Relaxed structures: Cu2HfP2

Hydrostatic pressure was applied to Cu2HfP2. The atoms and the lattice relaxed at each pressure.

Cu2HfP2 (P-3m1), relaxed in r2SCAN+rVV10 (VASP):
{"group": "P-3m1", "cell": {"a": 3.773, "c": 6.118}, "sites": [["Cu", "2d", "1/3", "2/3", 0.3645], ["Hf", "1a", 0, 0, 0], ["P", "2d", "1/3", "2/3", 0.7532]]}

Cu2HfP2 (P-3m1), relaxed in r2SCAN-L (VASP):
{"group": "P-3m1", "cell": {"a": 3.792, "c": 6.15}, "sites": [["Cu", "2d", "1/3", "2/3", 0.3654], ["Hf", "1a", 0, 0, 0], ["P", "2d", "1/3", "2/3", 0.7555]]}

Cu2HfP2 (P-3m1), relaxed in HSE12s (our DFT code):
{"group": "P-3m1", "cell": {"a": 3.806, "c": 6.195}, "sites": [["Cu", "2d", "1/3", "2/3", 0.3688], ["Hf", "1a", 0, 0, 0], ["P", "2d", "1/3", "2/3", 0.7587]]}

Cu2HfP2 (P-3m1), at 2 GPa, relaxed in r2SCAN (our DFT code):
{"group": "P-3m1", "cell": {"a": 3.765, "c": 6.105}, "sites": [["Cu", "2d", "1/3", "2/3", 0.3646], ["Hf", "1a", 0, 0, 0], ["P", "2d", "1/3", "2/3", 0.7525]]}

Cu2HfP2 (P-3m1), at 2 GPa, relaxed in PBEsol (our DFT code):
{"group": "P-3m1", "cell": {"a": 3.743, "c": 6.037}, "sites": [["Cu", "2d", "1/3", "2/3", 0.3613], ["Hf", "1a", 0, 0, 0], ["P", "2d", "1/3", "2/3", 0.7512]]}

Cu2HfP2 (P-3m1), at 2 GPa, relaxed in optB88-vdW (VASP):
{"group": "P-3m1", "cell": {"a": 3.794, "c": 6.141}, "sites": [["Cu", "2d", "1/3", "2/3", 0.3639], ["Hf", "1a", 0, 0, 0], ["P", "2d", "1/3", "2/3", 0.7552]]}

Cu2HfP2 (P-3m1), at 2 GPa, relaxed in r2SCAN+rVV10 (VASP):
{"group": "P-3m1", "cell": {"a": 3.754, "c": 6.085}, "sites": [["Cu", "2d", "1/3", "2/3", 0.3644], ["Hf", "1a", 0, 0, 0], ["P", "2d", "1/3", "2/3", 0.7529]]}

Cu2HfP2 (P-3m1), at 2 GPa, relaxed in r2SCAN-L (VASP):
{"group": "P-3m1", "cell": {"a": 3.775, "c": 6.118}, "sites": [["Cu", "2d", "1/3", "2/3", 0.3652], ["Hf", "1a", 0, 0, 0], ["P", "2d", "1/3", "2/3", 0.7551]]}

Cu2HfP2 (P-3m1), at 2 GPa, relaxed in HSE12s (our DFT code):
{"group": "P-3m1", "cell": {"a": 3.788, "c": 6.161}, "sites": [["Cu", "2d", "1/3", "2/3", 0.3683], ["Hf", "1a", 0, 0, 0], ["P", "2d", "1/3", "2/3", 0.7582]]}

Cu2HfP2 (P-3m1), at 2 GPa, relaxed in HSE06 (our DFT code):
{"group": "P-3m1", "cell": {"a": 3.783, "c": 6.136}, "sites": [["Cu", "2d", "1/3", "2/3", 0.3662], ["Hf", "1a", 0, 0, 0], ["P", "2d", "1/3", "2/3", 0.7563]]}

Cu2HfP2 (P-3m1), at 4 GPa, relaxed in r2SCAN (our DFT code):
{"group": "P-3m1", "cell": {"a": 3.749, "c": 6.077}, "sites": [["Cu", "2d", "1/3", "2/3", 0.3645], ["Hf", "1a", 0, 0, 0], ["P", "2d", "1/3", "2/3", 0.7523]]}

Cu2HfP2 (P-3m1), at 4 GPa, relaxed in PBEsol (our DFT code):
{"group": "P-3m1", "cell": {"a": 3.728, "c": 6.012}, "sites": [["Cu", "2d", "1/3", "2/3", 0.3614], ["Hf", "1a", 0, 0, 0], ["P", "2d", "1/3", "2/3", 0.7512]]}

Cu2HfP2 (P-3m1), at 4 GPa, relaxed in optB88-vdW (VASP):
{"group": "P-3m1", "cell": {"a": 3.777, "c": 6.11}, "sites": [["Cu", "2d", "1/3", "2/3", 0.3638], ["Hf", "1a", 0, 0, 0], ["P", "2d", "1/3", "2/3", 0.7549]]}

Cu2HfP2 (P-3m1), at 4 GPa, relaxed in r2SCAN+rVV10 (VASP):
{"group": "P-3m1", "cell": {"a": 3.739, "c": 6.058}, "sites": [["Cu", "2d", "1/3", "2/3", 0.3643], ["Hf", "1a", 0, 0, 0], ["P", "2d", "1/3", "2/3", 0.7527]]}

Cu2HfP2 (P-3m1), at 4 GPa, relaxed in r2SCAN-L (VASP):
{"group": "P-3m1", "cell": {"a": 3.758, "c": 6.087}, "sites": [["Cu", "2d", "1/3", "2/3", 0.3649], ["Hf", "1a", 0, 0, 0], ["P", "2d", "1/3", "2/3", 0.7548]]}

Cu2HfP2 (P-3m1), at 4 GPa, relaxed in HSE12s (our DFT code):
{"group": "P-3m1", "cell": {"a": 3.771, "c": 6.129}, "sites": [["Cu", "2d", "1/3", "2/3", 0.3681], ["Hf", "1a", 0, 0, 0], ["P", "2d", "1/3", "2/3", 0.7577]]}

Cu2HfP2 (P-3m1), at 4 GPa, relaxed in HSE06 (our DFT code):
{"group": "P-3m1", "cell": {"a": 3.766, "c": 6.106}, "sites": [["Cu", "2d", "1/3", "2/3", 0.366], ["Hf", "1a", 0, 0, 0], ["P", "2d", "1/3", "2/3", 0.7559]]}

Cu2HfP2 (P-3m1), at 8 GPa, relaxed in r2SCAN (our DFT code):
{"group": "P-3m1", "cell": {"a": 3.72, "c": 6.026}, "sites": [["Cu", "2d", "1/3", "2/3", 0.3644], ["Hf", "1a", 0, 0, 0], ["P", "2d", "1/3", "2/3", 0.752]]}

Cu2HfP2 (P-3m1), at 8 GPa, relaxed in PBEsol (our DFT code):
{"group": "P-3m1", "cell": {"a": 3.7, "c": 5.964}, "sites": [["Cu", "2d", "1/3", "2/3", 0.3615], ["Hf", "1a", 0, 0, 0], ["P", "2d", "1/3", "2/3", 0.7511]]}

Cu2HfP2 (P-3m1), at 8 GPa, relaxed in optB88-vdW (VASP):
{"group": "P-3m1", "cell": {"a": 3.746, "c": 6.054}, "sites": [["Cu", "2d", "1/3", "2/3", 0.3636], ["Hf", "1a", 0, 0, 0], ["P", "2d", "1/3", "2/3", 0.7545]]}

Cu2HfP2 (P-3m1), at 8 GPa, relaxed in r2SCAN+rVV10 (VASP):
{"group": "P-3m1", "cell": {"a": 3.711, "c": 6.008}, "sites": [["Cu", "2d", "1/3", "2/3", 0.3642], ["Hf", "1a", 0, 0, 0], ["P", "2d", "1/3", "2/3", 0.7523]]}

Cu2HfP2 (P-3m1), at 8 GPa, relaxed in r2SCAN-L (VASP):
{"group": "P-3m1", "cell": {"a": 3.728, "c": 6.034}, "sites": [["Cu", "2d", "1/3", "2/3", 0.3647], ["Hf", "1a", 0, 0, 0], ["P", "2d", "1/3", "2/3", 0.7543]]}

Cu2HfP2 (P-3m1), at 8 GPa, relaxed in HSE12s (our DFT code):
{"group": "P-3m1", "cell": {"a": 3.74, "c": 6.071}, "sites": [["Cu", "2d", "1/3", "2/3", 0.3676], ["Hf", "1a", 0, 0, 0], ["P", "2d", "1/3", "2/3", 0.7569]]}

Cu2HfP2 (P-3m1), at 8 GPa, relaxed in HSE06 (our DFT code):
{"group": "P-3m1", "cell": {"a": 3.736, "c": 6.05}, "sites": [["Cu", "2d", "1/3", "2/3", 0.3657], ["Hf", "1a", 0, 0, 0], ["P", "2d", "1/3", "2/3", 0.7553]]}
